Trigonal BaHfSb2O8 from first principles

This crystal was derived from BaHfP2O8 (P-3m1) by replacing P by Sb.

Structure relaxed by r2SCAN in the program VASP. Also run on that structure: the hybrid HSE06 (VASP). Relaxed separately: PBEsol (VASP).

Computing times, on virtual CPUs of a shared Intel Xeon server
Method | k-points | One run
r2SCAN (VASP) | 5×5×3 | 3.9 min on 1 CPU
PBEsol (VASP) | 5×5×3 | 2.1 min on 1 CPU
LMBJ (VASP) | 5×5×3 | 5.6 min on 1 CPU
SCAN (VASP) | 5×5×3 | 4.7 min on 2 CPUs
DD-RSH-CAM (VASP) | 3×3×2 | 5 min on 8 CPUs
HSE06 (VASP) | 3×3×2 | 4.3 min on 8 CPUs
HSE06+BSE (VASP) | 5×5×3 | 18 min on 16 CPUs
One run is the wall time to compute the 12-atom cell from scratch, at fixed geometry with those k-points, plus any analysis of its bands, orbitals and charges, which differs between methods. One run of DD-RSH-CAM (VASP) leaves out the run for its permittivity. Semilocal runs correct the energies, forces and stresses of HSE06 (VASP) for a coarse k-mesh, and a single run's time leaves them out. The time of a method with +BSE in its name includes its semilocal bands and screening, but not the run whose gap it borrows.

Spin-orbit coupling is left out of the properties listed below, though the crystal holds Sb. Optical values are for the mean permittivity over polarisations, from direct transitions, broadened by 0.1 eV or more, and lack excitons, local fields and phonons. They have a k-mesh of their own (8×8×4), which can leave them a few per cent off. For HSE06 they come from the transitions of r2SCAN, all moved by the difference between the direct gaps, which can jump by a few tenths of an eV where that gap changes its k-point or its bands. The onset of absorption is not the band gap. In tests on known crystals, it was typically 23% too low in PBEsol and 8% too low in r2SCAN, but 9% too high with the hybrid HSE06. In tests on transparent crystals, the index at 589 nm was typically 11% too high in PBEsol and 6% too high in r2SCAN, and 3 or 4% off with the hybrid HSE06. The HSE06 k-mesh is coarse, which can put its gap about 0.05 eV off.

data_BaHfSb2O8
_symmetry_space_group_name_H-M 'P-3m1'
_symmetry_Int_Tables_number 164
_cell_length_a 5.797
_cell_length_b 5.797
_cell_length_c 7.341
_cell_angle_alpha 90
_cell_angle_beta 90
_cell_angle_gamma 120
loop_
_atom_site_label
_atom_site_fract_x
_atom_site_fract_y
_atom_site_fract_z
O1 0.6667 0.3333 0.0167
O2 0.1578 0.3156 0.3237
Sb1 0.3333 0.6667 0.2358
Ba1 0 0 0
Hf1 0 0 0.5

Band gap (eV): r2SCAN gives 3.10, HSE06 gives 4.26, PBEsol gives 2.37
Formation energy (eV/atom): r2SCAN gives −2.288, PBEsol gives −2.118
Volume per atom (Å³): r2SCAN gives 17.80, PBEsol gives 17.69
Onset of strong absorption (10 per μm), in eV: r2SCAN gives 4.18, HSE06 gives 5.24, PBEsol gives 3.45
Reflectance at 589 nm (%): r2SCAN gives 9.5, HSE06 gives 8.0, PBEsol gives 12.2
Refractive index at 589 nm: r2SCAN gives 1.89, HSE06 gives 1.79, PBEsol gives 2.07

In r2SCAN the valence edge is mainly O p; the conduction edge is mainly O p, Sb s and O s. The hybrid DD-RSH-CAM in the program VASP disagrees on the band gap, giving 6.05 eV. Excitons were added by the Bethe-Salpeter equation (HSE06+BSE, in VASP), on r2SCAN bands moved rigidly to the gap of HSE06. In tests, such excitons' binding energies lay 10 to 90% above those of published calculations. The ions are held still. In a polar crystal their screening weakens the real binding, at times severalfold if it is well under 1 eV. The equation's k-mesh and limited bands can put its refractive index 5% off, or 10% near the absorption edge. HSE06's gap is often 1 to 3 eV too narrow in a wide-gap crystal, and about 1 eV in a thin film, which puts the excitons too low by as much, and an index up to 15% too high. In HSE06+BSE, the lowest direct exciton's binding energy is 1.28 eV, the lowest bright exciton's energy is 3.01 eV, the onset of strong absorption is 2.92 eV and the mean refractive index at 589 nm is 1.95. The binding energy counts from the smallest direct gap, and that exciton is bright.

At 0 K, PBEsol finds it unstable, with imaginary vibration at the zone centre (down to 72i cm⁻¹).